Relaxed structures: Cd5HgO6

In Cd5HgO6, every Cd atom was replaced by Mg, Zn or Pb. Each began in the structure of Cd5HgO6, and the atoms and the lattice relaxed within its symmetry.

Mg5HgO6 (C2/m), relaxed in r2SCAN (VASP):
{"group": "C2/m", "cell": {"a": 5.347, "b": 9.201, "c": 5.327, "beta": 110.24}, "sites": [["Hg", "2a", 0, 0, 0], ["Mg", "2d", 0, 0.5, 0.5], ["Mg", "4g", 0, 0.3322, 0], ["Mg", "4h", 0, 0.1651, 0.5], ["O", "4i", 0.2313, 0.5, 0.2738], ["O", "8j", 0.2317, 0.3196, 0.7418]]}

Mg5HgO6 (C2/m), relaxed in PBEsol (VASP):
{"group": "C2/m", "cell": {"a": 5.355, "b": 9.213, "c": 5.336, "beta": 110.24}, "sites": [["Hg", "2a", 0, 0, 0], ["Mg", "2d", 0, 0.5, 0.5], ["Mg", "4g", 0, 0.3323, 0], ["Mg", "4h", 0, 0.1646, 0.5], ["O", "4i", 0.2315, 0.5, 0.2732], ["O", "8j", 0.2322, 0.3199, 0.7416]]}

Zn5HgO6 (C2/m), unstable to distortion according to a learned potential, relaxed in r2SCAN (VASP):
{"group": "C2/m", "cell": {"a": 5.412, "b": 9.319, "c": 5.386, "beta": 110.27}, "sites": [["Hg", "2a", 0, 0, 0], ["O", "4i", 0.235, 0.5, 0.2802], ["O", "8j", 0.2286, 0.3191, 0.747], ["Zn", "2d", 0, 0.5, 0.5], ["Zn", "4g", 0, 0.3317, 0], ["Zn", "4h", 0, 0.1658, 0.5]]}

Zn5HgO6 (C2/m), unstable to distortion according to a learned potential, relaxed in PBEsol (VASP):
{"group": "C2/m", "cell": {"a": 5.413, "b": 9.293, "c": 5.379, "beta": 110.29}, "sites": [["Hg", "2a", 0, 0, 0], ["O", "4i", 0.2367, 0.5, 0.2809], ["O", "8j", 0.2263, 0.3194, 0.7471], ["Zn", "2d", 0, 0.5, 0.5], ["Zn", "4g", 0, 0.3315, 0], ["Zn", "4h", 0, 0.165, 0.5]]}

Pb5HgO6 (C2/m), unstable to distortion according to a learned potential, relaxed in PBEsol (VASP) (doubtful: two programs disagree under PBEsol):
{"group": "C2/m", "cell": {"a": 6.38, "b": 10.602, "c": 6.432, "beta": 108.67}, "sites": [["Hg", "2a", 0, 0, 0], ["O", "4i", 0.2206, 0, 0.6904], ["O", "8j", 0.2154, 0.1606, 0.2132], ["Pb", "2d", 0, 0.5, 0.5], ["Pb", "4g", 0, 0.3279, 0], ["Pb", "4h", 0, 0.1632, 0.5]]}
